Relaxed structures: Co3PtNi2

In Co3PtNi2, every Pt atom was replaced by Fe, Cu, Rh or Pd. Each began in the structure of Co3PtNi2, and the atoms and the lattice relaxed within its symmetry.

Co3PtNi2 (P3m1), spin-polarized, relaxed in PBEsol (VASP):
{"group": "P3m1", "cell": {"a": 2.553, "c": 12.178}, "sites": [["Co", "1b", "1/3", "2/3", 0.6816], ["Co", "1c", "2/3", "1/3", 0.3197], ["Co", "1c", "2/3", "1/3", 0.8377], ["Ni", "1a", 0, 0, 0.9991], ["Ni", "1b", "1/3", "2/3", 0.1619], ["Pt", "1a", 0, 0, 0.5]]}

Co3FeNi2 (P3m1), spin-polarized, relaxed in PBEsol (VASP):
{"group": "P3m1", "cell": {"a": 2.454, "c": 12.08}, "sites": [["Co", "1b", "1/3", "2/3", 0.6699], ["Co", "1c", "2/3", "1/3", 0.331], ["Co", "1c", "2/3", "1/3", 0.8333], ["Fe", "1a", 0, 0, 0.5005], ["Ni", "1a", 0, 0, 0.999], ["Ni", "1b", "1/3", "2/3", 0.1663]]}

Co3CuNi2 (P3m1), held on the lattice of Co3PtNi2, spin-polarized, relaxed in PBEsol (VASP):
{"group": "P3m1", "cell": {"a": 2.553, "c": 12.178}, "sites": [["Co", "1b", "1/3", "2/3", 0.6744], ["Co", "1c", "2/3", "1/3", 0.3273], ["Co", "1c", "2/3", "1/3", 0.8332], ["Cu", "1a", 0, 0, 0.5003], ["Ni", "1a", 0, 0, 0.9988], ["Ni", "1b", "1/3", "2/3", 0.1661]]}
